Relaxed structures: ZrTi3Si8

In ZrTi3Si8, one Si atom in 24 (next to 4 Si and 4 Ti) was replaced by Ga, Ge or Sb. All runs used one cell of 36 atoms, in which the atoms and the lattice relaxed.

Ga substituting for Si (next to 4 Si and 4 Ti) in ZrTi3Si8 (Amm2), 1 in 24, relaxed in r2SCAN:
36
Lattice="7.1756 3.5808 0 0.0008 -5.3727 6.9614 0.0008 -5.3727 -6.9614" pbc="T T T"
Si 3.588 -3.6 -6.057
Ti 1.771 -5.371 -5.552
Ti 5.369 -1.789 -5.528
Si 7.176 -1.792 -3.574
Ga 3.589 -5.373 -3.476
Si 1.81 -3.566 -3.539
Si 5.366 -3.567 -3.538
Si 3.587 -1.792 -3.49
Zr 0.002 -3.579 -1.451
Ti 3.588 0 -1.478
Zr 0.001 -7.164 -1.449
Ti 3.589 -7.201 -1.448
Ti 3.589 -3.545 -1.448
Si 1.86 -8.961 -0.71
Si 1.871 -5.373 -0.75
Si 5.306 -5.374 -0.75
Si 1.862 -1.785 -0.712
Si 5.318 -1.786 -0.71
Si 5.314 1.784 -0.712
Si 0.014 -5.375 0.824
Si 7.163 -5.371 0.824
Si 0 -1.791 0.832
Si 3.589 -5.373 0.87
Si 3.589 -1.774 0.905
Ti 1.806 -7.163 1.432
Ti 1.808 -3.585 1.433
Ti 5.371 -3.583 1.432
Ti 5.406 -0.003 1.409
Si 0.001 -7.164 3.384
Si 1.823 -5.373 3.424
Si 5.354 -5.373 3.424
Si 0.001 -3.582 3.387
Si 1.811 -1.807 3.423
Si 5.367 -1.808 3.423
Si 3.59 -3.581 3.472
Zr 7.175 -1.795 5.511

Ga substituting for Si (next to 4 Si and 4 Ti) in ZrTi3Si8 (Amm2), 1 in 24, relaxed in PBEsol:
36
Lattice="7.161 3.5685 0 0.0007 -5.3541 6.8528 0.0007 -5.3541 -6.8528" pbc="T T T"
Si 3.581 -3.587 -5.945
Ti 1.77 -5.353 -5.477
Ti 5.356 -1.784 -5.453
Si 0.001 -5.354 -3.517
Si 1.808 -3.555 -3.478
Si 5.354 -3.556 -3.477
Ga 3.581 -5.355 -3.422
Si 3.58 -1.786 -3.432
Ti 3.581 -7.174 -1.411
Zr 0.001 -7.139 -1.413
Zr 0.002 -3.567 -1.416
Ti 3.581 -3.535 -1.411
Ti 3.581 0 -1.439
Si 1.868 -5.354 -0.768
Si 5.295 -5.355 -0.768
Si 1.856 -8.93 -0.731
Si 1.858 -1.779 -0.733
Si 5.307 -1.779 -0.731
Si 5.304 1.778 -0.733
Si 0.013 -5.357 0.837
Si 7.149 -5.352 0.837
Si 0 -1.785 0.845
Si 3.581 -5.355 0.877
Si 3.581 -1.768 0.907
Ti 1.805 -7.139 1.399
Ti 1.806 -3.571 1.4
Ti 5.358 -3.57 1.399
Ti 5.392 -0.002 1.376
Si 0.001 -7.139 3.333
Si 0 -3.57 3.336
Si 1.82 -5.354 3.376
Si 5.343 -5.355 3.376
Si 3.582 -3.569 3.42
Si 1.808 -1.799 3.376
Si 5.354 -1.8 3.374
Zr 7.16 -1.788 5.437

Ge substituting for Si (next to 4 Si and 4 Ti) in ZrTi3Si8 (Amm2), 1 in 24, relaxed in r2SCAN:
36
Lattice="7.1832 3.5772 0 0 -5.3659 6.9755 0 -5.3659 -6.9755" pbc="T T T"
Si 3.592 -3.576 -6.104
Ti 1.798 -5.366 -5.546
Ti 5.377 -1.789 -5.534
Si 0.011 -5.36 -3.583
Ge 3.592 -5.366 -3.487
Si 1.803 -3.548 -3.546
Si 5.387 -3.548 -3.547
Si 3.593 -1.789 -3.497
Zr 0 -7.154 -1.457
Ti 3.592 -7.171 -1.47
Zr 0.003 -3.578 -1.46
Ti 3.592 -3.561 -1.47
Ti 3.592 0 -1.489
Si 1.856 -8.946 -0.722
Si 1.863 -5.366 -0.709
Si 5.321 -5.366 -0.709
Si 1.857 -1.786 -0.723
Si 5.327 -1.786 -0.722
Si 5.326 1.786 -0.723
Si 0 -8.942 0.835
Si 0 -5.367 0.835
Si 0 -1.789 0.832
Si 3.592 -5.366 0.896
Si 3.591 -1.79 0.871
Ti 1.808 -7.155 1.441
Ti 1.806 -3.577 1.441
Ti 5.375 -3.577 1.441
Ti 5.386 0 1.43
Si 0 -7.154 3.392
Si 1.824 -5.366 3.433
Si 5.359 -5.366 3.433
Si 1.796 -1.818 3.428
Si 5.38 -1.818 3.429
Si 7.173 -0.006 3.392
Si 3.59 -3.577 3.478
Zr 7.18 -1.788 5.515

Ge substituting for Si (next to 4 Si and 4 Ti) in ZrTi3Si8 (Amm2), 1 in 24, relaxed in PBEsol:
36
Lattice="7.1673 3.5662 0 -0.0002 -5.3489 6.8629 -0.0002 -5.3489 -6.8629" pbc="T T T"
Si 3.584 -3.564 -5.987
Ti 1.796 -5.349 -5.468
Ti 5.363 -1.783 -5.457
Si 0.011 -5.342 -3.524
Si 1.8 -3.537 -3.485
Si 5.374 -3.537 -3.485
Ge 3.583 -5.349 -3.429
Si 3.585 -1.783 -3.437
Zr 0 -7.132 -1.42
Ti 3.583 -7.147 -1.432
Zr 0.003 -3.566 -1.422
Ti 3.584 -3.55 -1.432
Ti 3.584 0 -1.448
Si 1.852 -8.918 -0.743
Si 1.859 -5.349 -0.729
Si 5.308 -5.348 -0.729
Si 1.854 -1.78 -0.744
Si 5.314 -1.78 -0.743
Si 5.313 1.78 -0.744
Si 0 -8.914 0.847
Si 0 -5.35 0.847
Si 0 -1.783 0.843
Si 3.583 -5.349 0.901
Si 3.583 -1.784 0.876
Ti 1.806 -7.132 1.406
Ti 1.804 -3.566 1.406
Ti 5.36 -3.566 1.406
Ti 5.371 0 1.395
Si 0 -7.132 3.339
Si 7.155 -0.006 3.339
Si 1.819 -5.349 3.382
Si 5.347 -5.349 3.382
Si 3.582 -3.566 3.426
Si 1.793 -1.812 3.378
Si 5.367 -1.811 3.378
Zr 7.164 -1.782 5.44

Sb substituting for Si (next to 4 Si and 4 Ti) in ZrTi3Si8 (Amm2), 1 in 24, relaxed in r2SCAN:
36
Lattice="7.2283 3.5947 0 0.0007 -5.3935 7.0029 0.0007 -5.3935 -7.0029" pbc="T T T"
Si 3.617 -3.591 -6.176
Ti 1.787 -5.392 -5.582
Ti 5.415 -1.796 -5.554
Si 0.035 -5.365 -3.597
Si 1.766 -3.489 -3.562
Si 5.491 -3.491 -3.567
Sb 3.615 -5.394 -3.493
Si 3.622 -1.789 -3.51
Zr 0.001 -7.191 -1.463
Zr 0.011 -3.596 -1.47
Ti 3.614 0 -1.503
Ti 3.615 -7.247 -1.447
Ti 3.615 -3.541 -1.447
Si 1.854 -9 -0.729
Si 1.875 -5.395 -0.679
Si 5.355 -5.393 -0.679
Si 1.856 -1.786 -0.735
Si 5.377 -1.788 -0.729
Si 5.372 1.785 -0.735
Si 0.001 -8.983 0.843
Si 0.001 -5.399 0.843
Si 0 -1.798 0.829
Si 3.613 -1.804 0.827
Si 3.615 -5.394 0.925
Ti 1.815 -3.598 1.449
Ti 5.442 -0.003 1.421
Ti 1.824 -7.191 1.451
Ti 5.406 -3.597 1.451
Si 0.001 -7.191 3.403
Si 1.836 -5.394 3.45
Si 5.395 -5.394 3.45
Si 1.739 -1.903 3.436
Si 5.464 -1.905 3.441
Si 7.194 -0.03 3.406
Si 3.607 -3.605 3.493
Zr 7.219 -1.798 5.532

Sb substituting for Si (next to 4 Si and 4 Ti) in ZrTi3Si8 (Amm2), 1 in 24, relaxed in PBEsol:
36
Lattice="7.2109 3.5829 0 0.0004 -5.3752 6.8911 0.0004 -5.3752 -6.8911" pbc="T T T"
Si 3.608 -3.576 -6.057
Ti 1.787 -5.374 -5.505
Ti 5.401 -1.789 -5.477
Si 0.04 -5.345 -3.537
Si 1.765 -3.477 -3.499
Si 5.477 -3.48 -3.505
Si 3.614 -1.783 -3.453
Sb 3.606 -5.376 -3.437
Ti 3.606 0 -1.462
Zr 0.001 -7.167 -1.425
Ti 3.606 -7.218 -1.412
Zr 0.012 -3.584 -1.432
Ti 3.606 -3.533 -1.412
Si 1.85 -8.969 -0.752
Si 1.853 -1.779 -0.757
Si 5.362 -1.782 -0.752
Si 5.359 1.778 -0.757
Si 1.871 -5.377 -0.696
Si 5.341 -5.374 -0.696
Si 0 -1.792 0.841
Si 3.604 -1.8 0.834
Si 0.002 -8.953 0.856
Si 3.606 -5.376 0.934
Si 7.21 -1.799 0.856
Ti 1.82 -7.165 1.416
Ti 1.811 -3.587 1.414
Ti 5.392 -3.586 1.416
Ti 5.425 -0.002 1.386
Si 0.001 -7.167 3.351
Si 1.83 -5.376 3.401
Si 5.382 -5.375 3.401
Si 3.597 -3.592 3.438
Si 1.735 -1.896 3.386
Si 5.447 -1.899 3.392
Si 7.172 -0.031 3.354
Zr 7.2 -1.791 5.459
